Relaxed structures: VSi2

Films of VSi2 with (0001) faces were cut to different thicknesses. Each has the bulk's composition, and bare surfaces. The in-plane lattice was held at the bulk's, and all atoms relaxed.

The (0001) surface of VSi2 (P6222), 8.5 Å film, spin-polarized, relaxed in PBEsol (Quantum ESPRESSO):
12
Lattice="4.5213 0 0 -2.2607 3.9156 0 0 0 19.3389" pbc="T T F"
Si 0.025 1.333 6.456
Si 2.235 2.582 6.456
V 2.261 0 6.573
Si 3.417 0.637 8.603
V 1.13 1.958 8.636
Si -1.157 3.279 8.603
Si 1.104 0.637 10.736
V -1.13 1.958 10.703
Si 1.157 3.279 10.736
V 2.261 0 12.765
Si -0.025 1.333 12.882
Si 2.286 2.582 12.882

The (0001) surface of VSi2 (P6222), 10.6 Å film, spin-polarized, relaxed in PBEsol (Quantum ESPRESSO):
15
Lattice="4.5213 0 0 -2.2607 3.9156 0 0 0 21.4519" pbc="T T F"
Si 0.027 1.334 6.457
Si 2.234 2.582 6.457
V 2.261 0 6.575
Si 3.421 0.64 8.605
V 1.13 1.958 8.635
Si -1.16 3.275 8.605
Si 1.108 0.64 10.726
V -1.13 1.958 10.726
Si 1.153 3.276 10.726
V 2.261 0 12.817
Si -0.004 1.273 12.847
Si 2.265 2.642 12.847
V 1.13 1.958 14.876
Si 3.353 0.644 14.994
Si -1.092 3.272 14.994
